Relaxed structures: TaRu2Co

In TaRu2Co, every Ta atom was replaced by Nb or W. Each began in the structure of TaRu2Co, and the atoms and the lattice relaxed within its symmetry.

TaRu2Co (P4/mmm), relaxed in rSCAN (VASP):
{"group": "P4/mmm", "cell": {"a": 3.79, "c": 3.798}, "sites": [["Co", "1b", 0, 0, 0.5], ["Ru", "2f", 0, 0.5, 0], ["Ta", "1d", 0.5, 0.5, 0.5]]}

NbRu2Co (P4/mmm), relaxed in rSCAN (VASP):
{"group": "P4/mmm", "cell": {"a": 3.795, "c": 3.809}, "sites": [["Co", "1b", 0, 0, 0.5], ["Nb", "1d", 0.5, 0.5, 0.5], ["Ru", "2f", 0, 0.5, 0]]}

NbRu2Co (P4/mmm), relaxed in PBE (CP2K):
{"group": "P4/mmm", "cell": {"a": 3.83, "c": 3.826}, "sites": [["Co", "1b", 0, 0, 0.5], ["Nb", "1d", 0.5, 0.5, 0.5], ["Ru", "2f", 0, 0.5, 0]]}

WRu2Co (P4/mmm), relaxed in rSCAN (VASP):
{"group": "P4/mmm", "cell": {"a": 3.76, "c": 3.716}, "sites": [["Co", "1b", 0, 0, 0.5], ["Ru", "2f", 0, 0.5, 0], ["W", "1d", 0.5, 0.5, 0.5]]}

WRu2Co (P4/mmm), held on the lattice of TaRu2Co, spin-polarized, relaxed in PBEsol (VASP):
{"group": "P4/mmm", "cell": {"a": 3.772, "c": 3.781}, "sites": [["Co", "1b", 0, 0, 0.5], ["Ru", "2f", 0, 0.5, 0], ["W", "1d", 0.5, 0.5, 0.5]]}

WRu2Co (P4/mmm), held on the lattice of TaRu2Co, spin-polarized, relaxed in rSCAN (VASP):
{"group": "P4/mmm", "cell": {"a": 3.791, "c": 3.797}, "sites": [["Co", "1b", 0, 0, 0.5], ["Ru", "2f", 0, 0.5, 0], ["W", "1d", 0.5, 0.5, 0.5]]}

WRu2Co (P4/mmm), held on the lattice of TaRu2Co, spin-polarized, relaxed in PBE (CP2K):
{"group": "P4/mmm", "cell": {"a": 3.828, "c": 3.809}, "sites": [["Co", "1b", 0, 0, 0.5], ["Ru", "2f", 0, 0.5, 0], ["W", "1d", 0.5, 0.5, 0.5]]}
